Relaxed structures: MoS2

One point defect at a time was put into MoS2: S vacancy; Mo vacancy; S interstitial. The perfect cell has 24 atoms. Its lattice was held, and the atoms relaxed.

A neutral S vacancy in MoS2 (P63/mmc), 24-atom cell, relaxed in PBE+D3(BJ) (VASP):
{"group": "P3m1", "cell": {"a": 6.296, "c": 12.071}, "sites": [["Mo", "1a", 0, 0, 0.2505], ["Mo", "1b", "1/3", "2/3", 0.7495], ["Mo", "3d", 0.3282, 0.1641, 0.7494], ["Mo", "3d", 0.5, 0.0001, 0.2508], ["S", "1a", 0, 0, 0.8778], ["S", "1b", "1/3", "2/3", 0.1211], ["S", "1b", "1/3", "2/3", 0.3805], ["S", "3d", 0.0022, 0.5011, 0.6202], ["S", "3d", 0.3327, 0.1664, 0.3805], ["S", "3d", 0.3335, 0.1667, 0.121], ["S", "3d", 0.5031, 0.0063, 0.8782]]}

A neutral Mo vacancy in MoS2 (P63/mmc), 24-atom cell, spin-polarized, relaxed in PBE+D3(BJ) (VASP):
{"group": "P-6m2", "cell": {"a": 6.296, "c": 12.071}, "sites": [["Mo", "1d", "1/3", "2/3", 0.5], ["Mo", "3j", 0.5026, 0.0053, 0], ["Mo", "3k", 0.3334, 0.1667, 0.5], ["S", "2g", 0, 0, 0.3704], ["S", "2h", "1/3", "2/3", 0.1285], ["S", "6n", 0.3333, 0.1666, 0.1276], ["S", "6n", 0.5, 0.0001, 0.3702]]}
